Relaxed structures: Zr3Ta4C7

One point defect at a time was put into Zr3Ta4C7: C vacancy (site 3 of 7); Ta vacancy (site 3 of 4); C interstitial. The perfect cell has 42 atoms. Its lattice was held, and the atoms relaxed.

Zr3Ta4C7 (P1), relaxed in r2SCAN:
42
Lattice="-0.0005 -5.5795 -0.0008 -4.8322 2.7893 -0.0008 -0.0043 1.8572 -18.4825" pbc="T T T"
C -3.226 -1.862 -17.353
C -0.005 -1.862 -17.353
C -1.615 0.927 -17.353
Zr -1.615 -2.792 -15.927
Zr -3.226 -0.002 -15.927
Zr -0.004 -0.002 -15.926
C -0.004 -3.722 -14.558
C -1.614 -0.932 -14.558
C -3.225 1.857 -14.558
Zr -3.225 -1.861 -13.184
Zr -0.003 -1.861 -13.184
Zr -1.614 0.928 -13.184
C -1.614 -2.792 -11.765
C -3.224 -0.002 -11.765
C -0.003 -0.002 -11.764
Ta -0.003 -3.721 -10.514
Ta -1.613 -0.932 -10.514
Ta -3.224 1.858 -10.514
C -3.224 -1.861 -9.258
C -0.002 -1.861 -9.257
C -1.613 0.929 -9.257
Zr -1.613 -2.792 -7.855
Zr -3.223 -0.002 -7.855
Zr -0.002 -0.002 -7.855
C -0.002 -3.721 -6.446
C -1.612 -0.931 -6.446
C -3.223 1.859 -6.446
Ta -3.223 -1.861 -5.2
Ta -0.001 -1.86 -5.199
Ta -1.612 0.929 -5.199
C -1.612 -2.79 -3.928
C -3.223 -0.001 -3.928
C -0.001 0 -3.927
Ta -0.001 -3.72 -2.659
Ta -1.612 -0.93 -2.659
Ta -3.222 1.859 -2.659
C -3.222 -1.861 -1.388
C -0.001 -1.86 -1.387
C -1.611 0.929 -1.387
Ta -1.611 -2.79 -0.114
Ta -3.222 -0.001 -0.114
Ta 0 0 -0.113

Zr3Ta4C7 (P1), relaxed in PBEsol:
42
Lattice="-0.0007 -5.5425 -0.0005 -4.8003 2.7706 -0.0005 -0.0027 1.8458 -18.3629" pbc="T T T"
C -3.204 -1.85 -17.231
C -0.003 -1.849 -17.231
C -1.603 0.922 -17.231
Zr -1.603 -2.773 -15.822
Zr -3.203 -0.002 -15.822
Zr -0.003 -0.002 -15.821
C -0.003 -3.697 -14.462
C -1.603 -0.926 -14.462
C -3.203 1.845 -14.462
Zr -3.203 -1.849 -13.097
Zr -0.002 -1.848 -13.096
Zr -1.602 0.923 -13.096
C -1.602 -2.773 -11.694
C -3.202 -0.002 -11.694
C -0.002 -0.001 -11.693
Ta -0.002 -3.696 -10.447
Ta -1.602 -0.925 -10.447
Ta -3.202 1.846 -10.447
C -3.202 -1.848 -9.198
C -0.002 -1.848 -9.197
C -1.602 0.923 -9.197
Zr -1.602 -2.772 -7.807
Zr -3.202 -0.001 -7.807
Zr -0.001 -0.001 -7.807
C -0.001 -3.695 -6.412
C -1.601 -0.924 -6.412
C -3.201 1.847 -6.412
Ta -3.202 -1.848 -5.171
Ta -0.001 -1.847 -5.17
Ta -1.601 0.924 -5.17
C -1.601 -2.772 -3.904
C -3.201 -0.001 -3.904
C -0.001 0 -3.904
Ta -0.001 -3.695 -2.64
Ta -1.601 -0.924 -2.64
Ta -3.201 1.847 -2.64
C -3.201 -1.849 -1.375
C 0 -1.848 -1.374
C -1.6 0.923 -1.374
Ta -1.601 -2.772 -0.109
Ta -3.201 -0.001 -0.109
Ta 0 -0.001 -0.108

A neutral C vacancy (site 3 of 7) in Zr3Ta4C7 (P1), 42-atom cell, relaxed in r2SCAN:
41
Lattice="-0.0005 -5.5795 -0.0008 -4.8322 2.7893 -0.0008 -0.0043 1.8572 -18.4825" pbc="T T T"
C -3.226 -1.863 -17.36
C -1.615 0.927 -17.359
C -0.004 -1.862 -17.343
Zr -1.612 -2.79 -15.929
Zr -3.229 0 -15.929
Zr -0.004 -0.007 -15.929
C -0.004 -3.721 -14.549
C -1.615 -0.932 -14.55
C -3.225 1.857 -14.55
Zr -3.227 -1.861 -13.185
Zr -0.004 -1.863 -13.181
Zr -1.612 0.929 -13.184
C -1.615 -2.791 -11.764
C -3.224 -0.001 -11.764
C -0.003 -0.003 -11.763
Ta -0.003 -3.721 -10.471
Ta -1.614 -0.931 -10.521
Ta -3.224 1.858 -10.521
C -3.22 -1.864 -9.244
C -0.003 -1.856 -9.243
C -1.618 0.926 -9.243
Zr -1.679 -2.753 -7.889
Zr -0.002 -0.078 -7.888
Zr -3.158 0.036 -7.889
C -1.612 -0.931 -6.457
C -3.223 1.859 -6.457
Ta -3.091 -1.937 -5.155
Ta -0.001 -1.709 -5.155
Ta -1.743 0.853 -5.155
C -1.598 -2.799 -3.953
C -3.236 -0.009 -3.953
C -0.001 0.015 -3.952
Ta -0.001 -3.72 -2.772
Ta -1.611 -0.93 -2.617
Ta -3.222 1.859 -2.617
C -3.236 -1.852 -1.396
C 0 -1.876 -1.396
C -1.597 0.938 -1.396
Ta 0 -5.555 -0.102
Ta -1.59 -2.802 -0.102
Ta -3.242 -0.012 -0.102

A neutral C vacancy (site 3 of 7) in Zr3Ta4C7 (P1), 42-atom cell, relaxed in PBEsol:
41
Lattice="-0.0007 -5.5425 -0.0005 -4.8003 2.7706 -0.0005 -0.0027 1.8458 -18.3629" pbc="T T T"
C -3.203 -1.85 -17.238
C -0.003 -1.849 -17.221
C -1.603 0.922 -17.237
Zr -1.6 -2.771 -15.823
Zr -3.206 0 -15.823
Zr -0.003 -0.005 -15.823
C -0.003 -3.696 -14.453
C -1.603 -0.925 -14.455
C -3.203 1.846 -14.455
Zr -3.204 -1.848 -13.096
Zr -0.002 -1.85 -13.092
Zr -1.601 0.923 -13.096
C -1.603 -2.772 -11.693
C -3.202 -0.001 -11.693
C -0.002 -0.001 -11.692
Ta -1.602 -0.925 -10.453
Ta -3.202 1.846 -10.453
Ta -0.002 -3.696 -10.406
C -3.198 -1.851 -9.181
C -0.002 -1.843 -9.181
C -1.606 0.92 -9.18
Zr -1.666 -2.735 -7.841
Zr -0.001 -0.075 -7.84
Zr -3.137 0.036 -7.841
C -1.601 -0.925 -6.423
C -3.201 1.846 -6.423
Ta -3.081 -1.918 -5.128
Ta -0.001 -1.709 -5.128
Ta -1.721 0.853 -5.128
C -1.589 -2.779 -3.929
C -3.213 -0.008 -3.928
C -0.001 0.014 -3.928
Ta -0.001 -3.696 -2.737
Ta -1.6 -0.924 -2.609
Ta -3.201 1.847 -2.609
C 0 -1.864 -1.383
C -3.215 -1.84 -1.384
C -1.587 0.931 -1.384
Ta -0.001 -5.523 -0.098
Ta -1.584 -2.781 -0.099
Ta -3.217 -0.01 -0.099

A neutral Ta vacancy (site 3 of 4) in Zr3Ta4C7 (P1), 42-atom cell, relaxed in r2SCAN:
41
Lattice="-0.0005 -5.5795 -0.0008 -4.8322 2.7893 -0.0008 -0.0043 1.8572 -18.4825" pbc="T T T"
C -3.23 -1.864 -17.361
C -0.004 -1.858 -17.361
C -1.611 0.925 -17.36
Zr -1.615 -2.792 -15.932
Zr -3.226 -0.002 -15.932
Zr -0.004 -0.002 -15.918
C -0.004 -3.722 -14.557
C -1.614 -0.932 -14.557
C -3.226 1.858 -14.557
Zr -3.225 -1.861 -13.181
Zr -0.003 -1.862 -13.177
Zr -1.614 0.928 -13.18
C -1.611 -2.79 -11.755
C -3.227 -0.001 -11.755
C -0.003 -0.006 -11.753
Ta -0.003 -3.731 -10.497
Ta -1.622 -0.927 -10.498
Ta -3.216 1.863 -10.498
C -3.225 -1.862 -9.251
C -1.613 0.928 -9.25
C -0.003 -1.862 -9.244
Zr -1.581 -2.773 -7.801
Zr -3.256 0.017 -7.8
Zr -0.002 -0.039 -7.798
C -0.002 -3.826 -6.478
C -1.703 -0.879 -6.477
C -3.132 1.911 -6.477
Ta -3.223 -1.861 -5.232
Ta -1.612 0.929 -5.232
C -1.658 -2.817 -3.886
C -3.175 -0.028 -3.886
C -0.001 0.055 -3.884
Ta -0.001 -3.649 -2.714
Ta -1.551 -0.965 -2.712
Ta -3.283 1.825 -2.711
C -3.222 -1.86 -1.4
C 0 -1.859 -1.39
C -1.611 0.93 -1.4
Ta -1.6 -2.784 -0.126
Ta -3.232 0.006 -0.126
Ta 0 -0.011 -0.126

A neutral Ta vacancy (site 3 of 4) in Zr3Ta4C7 (P1), 42-atom cell, relaxed in PBEsol:
41
Lattice="-0.0007 -5.5425 -0.0005 -4.8003 2.7706 -0.0005 -0.0027 1.8458 -18.3629" pbc="T T T"
C -3.207 -1.851 -17.242
C -0.003 -1.845 -17.242
C -1.6 0.92 -17.242
Zr -1.603 -2.773 -15.828
Zr -3.203 -0.002 -15.828
Zr -0.003 -0.001 -15.816
C -0.003 -3.697 -14.461
C -1.603 -0.925 -14.461
C -3.203 1.846 -14.461
Zr -3.203 -1.849 -13.094
Zr -0.002 -1.849 -13.092
Zr -1.602 0.923 -13.093
C -1.599 -2.771 -11.682
C -3.206 0 -11.682
C -0.002 -0.006 -11.681
Ta -0.002 -3.706 -10.428
Ta -1.61 -0.921 -10.429
Ta -3.194 1.85 -10.429
C -3.202 -1.849 -9.185
C -0.002 -1.849 -9.179
C -1.602 0.923 -9.184
Zr -1.574 -2.756 -7.753
Zr -3.23 0.015 -7.753
Zr -0.001 -0.035 -7.751
C -0.002 -3.781 -6.434
C -1.675 -0.882 -6.433
C -3.128 1.889 -6.433
Ta -3.201 -1.848 -5.194
Ta -1.601 0.923 -5.193
C -1.635 -2.792 -3.875
C -3.167 -0.021 -3.875
C 0 0.04 -3.873
Ta -0.001 -3.63 -2.693
Ta -1.545 -0.956 -2.691
Ta -3.256 1.815 -2.691
C -3.201 -1.848 -1.394
C 0 -1.847 -1.382
C -1.601 0.924 -1.393
Ta -1.592 -2.766 -0.124
Ta -3.209 0.005 -0.124
Ta 0 -0.009 -0.124

A neutral C interstitial in Zr3Ta4C7 (P1), 42-atom cell, relaxed in r2SCAN:
43
Lattice="-0.0005 -5.5795 -0.0008 -4.8322 2.7893 -0.0008 -0.0043 1.8572 -18.4825" pbc="T T T"
C -3.271 -1.839 -17.435
C -1.616 0.876 -17.435
C -4.793 0.95 -17.435
Zr -1.616 -2.794 -16.366
Zr -3.226 -0.004 -15.957
Zr -0.004 -0.004 -15.956
C -0.234 -3.588 -14.547
C -1.614 -1.199 -14.547
C -2.995 1.991 -14.546
C -1.614 -2.79 -14.304
Zr -3.267 -1.837 -12.995
Zr -1.613 0.881 -12.993
Zr -4.792 0.953 -12.996
C -3.224 -0.001 -11.662
C -4.834 2.788 -11.662
C -1.613 -2.79 -11.601
Ta -0.004 -3.719 -10.428
Ta -1.613 -0.933 -10.428
Ta -3.222 1.86 -10.428
C -3.227 -1.859 -9.174
C -4.831 0.931 -9.174
C -1.613 0.926 -9.173
Zr -1.613 -2.79 -7.799
Zr -3.223 0 -7.806
Zr -0.002 0 -7.805
C -0.003 -3.721 -6.428
C -1.612 -0.929 -6.428
C -3.222 1.858 -6.428
Ta -3.225 -1.86 -5.195
Ta -4.832 0.93 -5.195
Ta -1.612 0.928 -5.191
C -1.612 -2.797 -3.937
C -3.218 0.002 -3.938
C -0.006 0.002 -3.937
Ta -4.828 -0.931 -2.693
Ta -1.612 -0.935 -2.694
Ta -3.228 1.859 -2.693
C -3.222 -1.861 -1.451
C -1.611 0.929 -1.464
C -0.001 -1.861 -1.45
Ta -1.612 -2.744 -0.181
Ta -3.262 -0.025 -0.178
Ta -4.792 2.764 -0.178

A neutral C interstitial in Zr3Ta4C7 (P1), 42-atom cell, relaxed in PBEsol:
43
Lattice="-0.0007 -5.5425 -0.0005 -4.8003 2.7706 -0.0005 -0.0027 1.8458 -18.3629" pbc="T T T"
C -3.248 -1.826 -17.314
C -4.76 0.945 -17.314
C -1.603 0.872 -17.313
Zr -1.604 -2.774 -16.249
Zr -3.204 -0.003 -15.849
Zr -0.003 -0.002 -15.848
C -0.235 -3.562 -14.448
C -1.603 -1.194 -14.448
C -2.97 1.98 -14.447
C -1.602 -2.772 -14.193
Zr -3.254 -1.819 -12.915
Zr -1.602 0.865 -12.913
Zr -4.751 0.952 -12.915
C -3.203 -0.001 -11.587
C -4.801 2.77 -11.587
C -1.602 -2.771 -11.54
Ta -0.003 -3.695 -10.363
Ta -1.602 -0.926 -10.363
Ta -3.201 1.848 -10.363
C -3.206 -1.846 -9.115
C -4.798 0.925 -9.115
C -1.601 0.92 -9.114
Zr -1.602 -2.772 -7.754
Zr -3.202 0 -7.758
Zr -0.001 0 -7.758
C -0.002 -3.696 -6.394
C -1.601 -0.923 -6.394
C -3.2 1.846 -6.394
Ta -3.203 -1.848 -5.165
Ta -4.8 0.923 -5.165
Ta -1.601 0.923 -5.163
C -1.601 -2.777 -3.914
C -3.197 0.002 -3.915
C -0.005 0.002 -3.915
Ta -4.797 -0.924 -2.675
Ta -1.601 -0.928 -2.676
Ta -3.205 1.847 -2.675
C -3.201 -1.849 -1.437
C -0.001 -1.848 -1.437
C -1.601 0.923 -1.45
Ta -1.601 -2.735 -0.176
Ta -3.233 -0.02 -0.174
Ta -4.768 2.751 -0.174
